Crystal record: GaAl3As2Bi2 (P3m1)

GaAl3As2Bi2 was modelled from GaAl3As2Sb2 (P3m1; itself made from AlAs by substitution) by replacing Sb by Bi.

Method
We optimised the atoms and lattice with plane-wave r2SCAN in our DFT code, keeping the symmetry. For comparison we relaxed it with PBEsol (our DFT code), the machine-learned potential PET-MAD-S 1.6 and MS-B86bl (VASP).

Computing times, on virtual CPUs of a shared AMD EPYC server
Method | k-points | One run
r2SCAN (our DFT code) | 10×10×3 | 65 s on 1 CPU
r2SCAN (VASP) | 10×10×3 | not given
PBEsol (our DFT code) | 10×10×3 | 42 s on 1 CPU
LAK (VASP) | 10×10×3 | not given
MS-B86bl (VASP) | 10×10×3 | not given
HSE03 (VASP) | 5×5×2 | not given
HSE06 (our DFT code) | 10×10×3 | 59 s on 8 CPUs
PET-MAD-S 1.6 | n/a | under 1 s on 1 CPU
One run is the wall time to compute the 8-atom cell from scratch, at fixed geometry with those k-points, plus any analysis of its bands, orbitals and charges, which differs between methods.

MS-B86bl is a meta-GGA “made simple”, meant for molecules on metals. The density of states is a broadened average over interpolated bands, and can be 20% or more from the value at the Fermi level itself.

Structure
The crystal is trigonal (P3m1). Its primitive cell in POSCAR format:
GaAl3As2Bi2
1.0
0 2.1201 -3.672
0 2.1201 3.672
14.0339 0 0
Al Ga As Bi
3 1 2 2
Direct
0.6667 0.3333 0.2618
0.3333 0.6667 0.49
0.6667 0.3333 0.7616
0.3333 0.6667 0.991
0.6667 0.3333 0.4384
0.6667 0.3333 0.938
0.3333 0.6667 0.1859
0.3333 0.6667 0.6853

Stability
At 0 K, r2SCAN finds no imaginary vibration at the zone centre.

Properties
Property | Method and value
Formation energy (eV/atom) | r2SCAN gives −0.196, PBEsol gives −0.066, PET-MAD-S 1.6 gives −0.191, MS-B86bl gives −0.114
Volume per atom (Å³) | r2SCAN gives 27.31, PBEsol gives 27.14, PET-MAD-S 1.6 gives 27.45, MS-B86bl gives 27.76
Bulk modulus (GPa) | PBEsol gives 53, PET-MAD-S 1.6 gives 53
Density of states at E_F (states/eV per atom) | r2SCAN gives 0.04, PBEsol gives 0.07, MS-B86bl gives 0.05
Shear modulus (GPa) | PBEsol gives 26, PET-MAD-S 1.6 gives 29
Debye temperature from elasticity (K) | PBEsol gives 241, PET-MAD-S 1.6 gives 255

It has no band gap in r2SCAN, and the states at the Fermi level are mainly Bi p. It has none in HSE06 either.